Relaxed structures: Ba2Pt3AgSn4

In Ba2Pt3AgSn4, one Sn atom in 16 (site 1 of 3) was replaced by Zn or Cd. All runs used one cell of 40 atoms, in which the atoms and the lattice relaxed.

Ba2Pt3AgSn4 (P-4m2), relaxed in HISS:
{"group": "P-4m2", "cell": {"a": 4.763, "c": 10.733}, "sites": [["Ag", "1b", 0.5, 0.5, 0], ["Ba", "2g", 0, 0.5, 0.7505], ["Pt", "1a", 0, 0, 0], ["Pt", "2g", 0, 0.5, 0.3798], ["Sn", "1c", 0.5, 0.5, 0.5], ["Sn", "1d", 0, 0, 0.5], ["Sn", "2g", 0, 0.5, 0.1282]]}

Zn substituting for Sn (site 1 of 3) in Ba2Pt3AgSn4 (P-4m2), 1 in 16, relaxed in r2SCAN:
{"group": "I-4m2", "cell": {"a": 9.52, "c": 21.613}, "sites": [["Ag", "2a", 0, 0, 0], ["Ag", "2b", 0, 0, 0.5], ["Ag", "4f", 0, 0.5, 0.0012], ["Ba", "8i", 0, 0.2503, 0.1247], ["Ba", "8i", 0, 0.2527, 0.6247], ["Pt", "8g", 0.25, 0.25, 0.5], ["Pt", "8i", 0, 0.2502, 0.31], ["Pt", "8i", 0, 0.2522, 0.8111], ["Sn", "2c", 0, 0.5, 0.25], ["Sn", "4e", 0, 0, 0.2506], ["Sn", "8h", 0.246, 0.254, 0.75], ["Sn", "8i", 0, 0.2487, 0.4353], ["Sn", "8i", 0, 0.2505, 0.9361], ["Zn", "2d", 0, 0.5, 0.75]]}

Zn substituting for Sn (site 1 of 3) in Ba2Pt3AgSn4 (P-4m2), 1 in 16, relaxed in PBEsol:
{"group": "I-4m2", "cell": {"a": 9.418, "c": 21.472}, "sites": [["Ag", "2a", 0, 0, 0], ["Ag", "2b", 0, 0, 0.5], ["Ag", "4f", 0, 0.5, 0.0012], ["Ba", "8i", 0, 0.2504, 0.1248], ["Ba", "8i", 0, 0.2527, 0.6249], ["Pt", "8g", 0.2497, 0.2497, 0.5], ["Pt", "8i", 0, 0.25, 0.3106], ["Pt", "8i", 0, 0.253, 0.8119], ["Sn", "2c", 0, 0.5, 0.25], ["Sn", "4e", 0, 0, 0.25], ["Sn", "8h", 0.2462, 0.2538, 0.75], ["Sn", "8i", 0, 0.2488, 0.435], ["Sn", "8i", 0, 0.2504, 0.936], ["Zn", "2d", 0, 0.5, 0.75]]}

Zn substituting for Sn (site 1 of 3) in Ba2Pt3AgSn4 (P-4m2), 1 in 16, relaxed in HSE06:
{"group": "I-4m2", "cell": {"a": 9.508, "c": 21.612}, "sites": [["Ag", "2a", 0, 0, 0], ["Ag", "2b", 0, 0, 0.5], ["Ag", "4f", 0, 0.5, 0.0011], ["Ba", "8i", 0, 0.2506, 0.1251], ["Ba", "8i", 0, 0.2522, 0.6248], ["Pt", "8g", 0.2495, 0.2495, 0], ["Pt", "8i", 0, 0.2499, 0.8111], ["Pt", "8i", 0, 0.2507, 0.31], ["Sn", "2c", 0, 0.5, 0.25], ["Sn", "4e", 0, 0, 0.2515], ["Sn", "8h", 0.2464, 0.2536, 0.75], ["Sn", "8i", 0, 0.2485, 0.4353], ["Sn", "8i", 0, 0.2506, 0.9358], ["Zn", "2d", 0, 0.5, 0.75]]}

Zn substituting for Sn (site 1 of 3) in Ba2Pt3AgSn4 (P-4m2), 1 in 16, relaxed in HISS:
{"group": "I-4m2", "cell": {"a": 9.49, "c": 21.523}, "sites": [["Ag", "2a", 0, 0, 0], ["Ag", "2b", 0, 0, 0.5], ["Ag", "4f", 0, 0.5, 0.5009], ["Ba", "8i", 0, 0.2508, 0.6252], ["Ba", "8i", 0, 0.2522, 0.125], ["Pt", "8g", 0.2493, 0.2493, 0.5], ["Pt", "8i", 0, 0.2493, 0.3107], ["Pt", "8i", 0, 0.2509, 0.8099], ["Sn", "2d", 0, 0.5, 0.75], ["Sn", "4e", 0, 0, 0.248], ["Sn", "8h", 0.2466, 0.2534, 0.25], ["Sn", "8i", 0, 0.2485, 0.9354], ["Sn", "8i", 0, 0.2506, 0.4357], ["Zn", "2c", 0, 0.5, 0.25]]}

Cd substituting for Sn (site 1 of 3) in Ba2Pt3AgSn4 (P-4m2), 1 in 16, relaxed in r2SCAN:
{"group": "I-4m2", "cell": {"a": 9.548, "c": 21.642}, "sites": [["Ag", "2a", 0, 0, 0], ["Ag", "2b", 0, 0, 0.5], ["Ag", "4f", 0, 0.5, 0.0012], ["Ba", "8i", 0, 0.2506, 0.1245], ["Ba", "8i", 0, 0.2507, 0.6234], ["Cd", "2d", 0, 0.5, 0.75], ["Pt", "8g", 0.2498, 0.2498, 0], ["Pt", "8i", 0, 0.2422, 0.8127], ["Pt", "8i", 0, 0.2508, 0.3102], ["Sn", "2c", 0, 0.5, 0.25], ["Sn", "4e", 0, 0, 0.2523], ["Sn", "8h", 0.2465, 0.2535, 0.75], ["Sn", "8i", 0, 0.2489, 0.4355], ["Sn", "8i", 0, 0.251, 0.9366]]}

Cd substituting for Sn (site 1 of 3) in Ba2Pt3AgSn4 (P-4m2), 1 in 16, relaxed in PBEsol:
{"group": "I-4m2", "cell": {"a": 9.442, "c": 21.513}, "sites": [["Ag", "2a", 0, 0, 0], ["Ag", "2b", 0, 0, 0.5], ["Ag", "4f", 0, 0.5, 0.0012], ["Ba", "8i", 0, 0.2505, 0.1247], ["Ba", "8i", 0, 0.2509, 0.6237], ["Cd", "2d", 0, 0.5, 0.75], ["Pt", "8g", 0.2497, 0.2497, 0.5], ["Pt", "8i", 0, 0.243, 0.8134], ["Pt", "8i", 0, 0.2507, 0.3109], ["Sn", "2c", 0, 0.5, 0.25], ["Sn", "4e", 0, 0, 0.2519], ["Sn", "8h", 0.2464, 0.2536, 0.75], ["Sn", "8i", 0, 0.249, 0.4353], ["Sn", "8i", 0, 0.2509, 0.9367]]}

Cd substituting for Sn (site 1 of 3) in Ba2Pt3AgSn4 (P-4m2), 1 in 16, relaxed in HSE06:
{"group": "I-4m2", "cell": {"a": 9.535, "c": 21.639}, "sites": [["Ag", "2a", 0, 0, 0], ["Ag", "2b", 0, 0, 0.5], ["Ag", "4f", 0, 0.5, 0.0011], ["Ba", "8i", 0, 0.2502, 0.6237], ["Ba", "8i", 0, 0.251, 0.1249], ["Cd", "2d", 0, 0.5, 0.75], ["Pt", "8g", 0.2493, 0.2493, 0], ["Pt", "8i", 0, 0.241, 0.8126], ["Pt", "8i", 0, 0.2512, 0.3102], ["Sn", "2c", 0, 0.5, 0.25], ["Sn", "4e", 0, 0, 0.2529], ["Sn", "8h", 0.2467, 0.2533, 0.75], ["Sn", "8i", 0, 0.2486, 0.4356], ["Sn", "8i", 0, 0.2511, 0.9364]]}

Cd substituting for Sn (site 1 of 3) in Ba2Pt3AgSn4 (P-4m2), 1 in 16, relaxed in HISS:
{"group": "I-4m2", "cell": {"a": 9.518, "c": 21.545}, "sites": [["Ag", "2a", 0, 0, 0], ["Ag", "2b", 0, 0, 0.5], ["Ag", "4f", 0, 0.5, 0.001], ["Ba", "8i", 0, 0.2502, 0.6238], ["Ba", "8i", 0, 0.2513, 0.1251], ["Cd", "2d", 0, 0.5, 0.75], ["Pt", "8g", 0.2491, 0.2491, 0], ["Pt", "8i", 0, 0.2406, 0.8123], ["Pt", "8i", 0, 0.2512, 0.31], ["Sn", "2c", 0, 0.5, 0.25], ["Sn", "4e", 0, 0, 0.2532], ["Sn", "8h", 0.2467, 0.2533, 0.75], ["Sn", "8i", 0, 0.2485, 0.4357], ["Sn", "8i", 0, 0.251, 0.9363]]}
